Relaxed structures: CuIn2Te4

In CuIn2Te4, one In atom in 10 (site 1 of 2) was replaced by Si, Zn or Hg. All runs used one cell of 35 atoms, in which the atoms and the lattice relaxed.

Si substituting for In (site 1 of 2) in CuIn2Te4 (I-4), 1 in 10, relaxed in PBEsol (GPAW):
{"group": "I-4", "cell": {"a": 13.294, "c": 12.074}, "sites": [["Cu", "2a", 0, 0, 0], ["Cu", "8g", 0.1023, 0.2959, 0.5016], ["In", "2d", 0, 0.5, 0.75], ["In", "8g", 0.0975, 0.3028, 0.0004], ["In", "8g", 0.1023, 0.8017, 0.2499], ["Si", "2b", 0, 0, 0.5], ["Te", "8g", 0.0229, 0.147, 0.8683], ["Te", "8g", 0.0448, 0.6758, 0.6328], ["Te", "8g", 0.0585, 0.6242, 0.1338], ["Te", "8g", 0.068, 0.1426, 0.3787], ["Te", "8g", 0.2238, 0.7501, 0.8664]]}

Zn substituting for In (site 1 of 2) in CuIn2Te4 (I-4), 1 in 10, relaxed in PBEsol (GPAW):
{"group": "I-4", "cell": {"a": 13.37, "c": 11.838}, "sites": [["Cu", "2a", 0, 0, 0], ["Cu", "8g", 0.1021, 0.2987, 0.5], ["In", "2d", 0, 0.5, 0.75], ["In", "8g", 0.0971, 0.8013, 0.2539], ["In", "8g", 0.0994, 0.2988, 0.0002], ["Te", "8g", 0.0231, 0.1456, 0.8649], ["Te", "8g", 0.0458, 0.6764, 0.632], ["Te", "8g", 0.0549, 0.6249, 0.1338], ["Te", "8g", 0.0728, 0.1463, 0.3774], ["Te", "8g", 0.223, 0.7474, 0.864], ["Zn", "2b", 0, 0, 0.5]]}

Hg substituting for In (site 1 of 2) in CuIn2Te4 (I-4), 1 in 10, relaxed in PBEsol (GPAW):
{"group": "I-4", "cell": {"a": 13.424, "c": 11.866}, "sites": [["Cu", "2a", 0, 0, 0], ["Cu", "8g", 0.1009, 0.3005, 0.5004], ["Hg", "2b", 0, 0, 0.5], ["In", "2d", 0, 0.5, 0.75], ["In", "8g", 0.0966, 0.8001, 0.2516], ["In", "8g", 0.0999, 0.2992, 0.9992], ["Te", "8g", 0.0243, 0.1453, 0.8656], ["Te", "8g", 0.0459, 0.676, 0.6328], ["Te", "8g", 0.0536, 0.6243, 0.1325], ["Te", "8g", 0.0784, 0.1545, 0.3685], ["Te", "8g", 0.2254, 0.7466, 0.8653]]}
